Computed properties of Fe4Co2NiPd (Pmma)

Fe4Co2NiPd was built from Fe2CoNi (Pmma; itself made from CoFe by substitution) by replacing 50% of the Ni by Pd in an ordered pattern.

How was it computed?
We optimised the atoms and lattice with plane-wave PBEsol in VASP, keeping the symmetry. We then ran MS2 (VASP) on the result. For comparison we relaxed it with the machine-learned potential PET-OMat-S.

Computing times, on virtual CPUs of a shared Intel Xeon server
Method | k-points | One run
PBEsol (VASP) | 6×9×3 | 3 min on 12 CPUs
MS2 (VASP) | 6×9×3 | 8.6 min on 16 CPUs
PET-OMat-S | n/a | under 1 s on 1 CPU
One run is the wall time to compute the 16-atom cell from scratch, at fixed geometry with those k-points, plus any analysis of its bands, orbitals and charges, which differs between methods.

The density of states is a broadened average over interpolated bands, and can be 20% or more from the value at the Fermi level itself. The spins were started parallel, and another order may lie lower.

Where are the atoms?
The crystal is orthorhombic (Pmma). Its primitive cell in fractional coordinates:
a, b, c = 5.1, 3.515, 10.187 Å; α, β, γ = 90°, 90°, 90°
Fe 0.9913 0 0.878
Fe 0.0087 0 0.122
Fe 0.0069 0 0.3786
Fe 0.9931 0 0.6214
Fe 0.5087 0 0.878
Fe 0.4913 0 0.122
Fe 0.4931 0 0.3786
Fe 0.5069 0 0.6214
Co 0.25 0.5 0.2503
Co 0.25 0.5 0.4991
Co 0.75 0.5 0.5009
Co 0.75 0.5 0.7497
Ni 0.25 0.5 0.0018
Ni 0.75 0.5 0.9982
Pd 0.25 0.5 0.7506
Pd 0.75 0.5 0.2494

What is known of its stability?
At 0 K, PET-OMat-S finds it unstable, with imaginary vibration in a supercell of 64 atoms (down to 66i cm⁻¹). In PBEsol it is unstable against its elements.

What does the calculation predict?
Property | PBEsol | PET-OMat-S | MS2
Formation energy (eV/atom) | 0.041 | 0.015 | n/a
Spin moment per atom (μB) | 1.80 | n/a | 1.93
Volume per atom (Å³) | 11.42 | 12.09 | n/a
Bulk modulus (GPa) | n/a | 172 | n/a
Density of states within 0.4 eV of E_F (states/eV per atom) | 1.13 | n/a | 0.76

It has no band gap in PBEsol, and the states at the Fermi level are mainly Fe d and Co d.